Relaxed structures: MoS2

One point defect at a time was put into MoS2: S vacancy; Mo vacancy. The perfect cell has 24 atoms. Its lattice was held, and the atoms relaxed.

A neutral S vacancy in MoS2 (P63/mmc), 24-atom cell, relaxed in rev-vdW-DF2 (VASP):
{"group": "P3m1", "cell": {"a": 6.334, "c": 12.325}, "sites": [["Mo", "1a", 0, 0, 0.2494], ["Mo", "1c", "2/3", "1/3", 0.7506], ["Mo", "3d", 0, 0.5, 0.2491], ["Mo", "3d", 0.1642, 0.3284, 0.7507], ["S", "1a", 0, 0, 0.6247], ["S", "1c", "2/3", "1/3", 0.1219], ["S", "1c", "2/3", "1/3", 0.3765], ["S", "3d", 0.006, 0.503, 0.6242], ["S", "3d", 0.1664, 0.3328, 0.1219], ["S", "3d", 0.1667, 0.3335, 0.3766], ["S", "3d", 0.5011, 0.0023, 0.8774]]}
